Magnetic moments of KCrGeO4 (P213)

The starting structure is that of NaAlSiO4 (P213), with Al replaced by Cr, Na replaced by K, and Si replaced by Ge.

Method
VASP relaxed the atoms and the lattice in PBE+U, with PBE PAW potentials (O, K_sv, Cr_pv, Ge_d), a 520 eV cutoff, Gaussian smearing of 0.05 eV, U = 3.7 eV on Cr d and 3×3×3 k-points along the computed cell's own vectors. r2SCAN was run once at that geometry, with no U, from the same starting spins. Its potential for Cr has the 3p shell in the core. The spins are collinear and spin–orbit coupling is left out, so no moment has an orbital part. An atom's moment is the part within a sphere round it, so the atoms' moments needn't add up to the cell's. In a test, such moments on V to Ni lay typically 0.2 to 0.4 μB from measured ordered moments. In a test, a search of spin orders like the one below ended with antiparallel spins for three in four known antiferromagnets, and with parallel ones for seven in eight ferromagnets.

Computing times, on virtual CPUs of a shared Intel Xeon server
Method | k-points | Work | Runs | Total CPU time
PBE+U (VASP) | 3×3×3 | 1 cell of 28 atoms, relaxed | 5 | 2.4 h
r2SCAN (VASP) | 3×3×3 | 1 cell of 28 atoms, fixed geometry | 1 | 44 min
A total includes any relaxation, mostly from another method's geometry, and further runs for band edges, spin states, other properties or references, whose cells and meshes can differ.

A machine-learned potential finds that the relaxed structure, once disturbed, distorts and gains about 19 meV per atom or more. The PBE+U formation energy is against the pure elements, each relaxed by the same method but with no U on Cr. It includes the fitted corrections of Wang et al. (2021) that the Materials Project uses: −0.687 eV for each O and −1.999 eV for each Cr. In a test on known compounds, such values lay typically 0.05 eV per atom from measured enthalpies, and over 0.18 in one case of ten. It doesn't show whether the crystal is stable against other compounds.

Results
Property | Method and value
Net spin moment of the 28-atom cell | PBE+U gives 12.00 μB, r2SCAN gives 12.00 μB
Formation energy | PBE+U gives −2.030 eV/atom
Volume | PBE+U gives 18.89 Å³ per atom

In PBE+U the state given has parallel spins, and a gap at the computed k-points. Its spins started with sizes of 4 μB on Cr. The crystal was first relaxed from a start with parallel spins, and two other patterns of signs were then tried at that geometry. The first state is the one given. The nearest other had antiparallel spins that don't cancel, with a net moment of 6.00 μB for this cell, and lay 7 meV per atom of Cr above it. So small a difference leaves the true order open. The relaxation kept the symmetry of the atoms and their starting spins. Any distortions of under 0.02 Å were then averaged out.

Structure
The crystal is cubic, P213 (No. 198), with a = 8.087 Å. These and the sites are of the conventional cell, and the computed one has 28 atoms.

Element | Site | Position | Spin moment in PBE+U (μB) | Spin moment in r2SCAN (μB)
O | 12b | 0.1732, 0.4570, 0.3813 | 0.01 | 0.03
O | 4a | 0.1355, 0.1355, 0.1355 | −0.02 | −0.01
K | 4a | 0.2324, 0.2676, 0.7324 | 0.00 | 0.00
Cr | 4a | 0.2713, 0.2713, 0.2713 | 2.85 | 2.76
Ge | 4a | 0.0087, 0.0087, 0.0087 | 0.03 | 0.04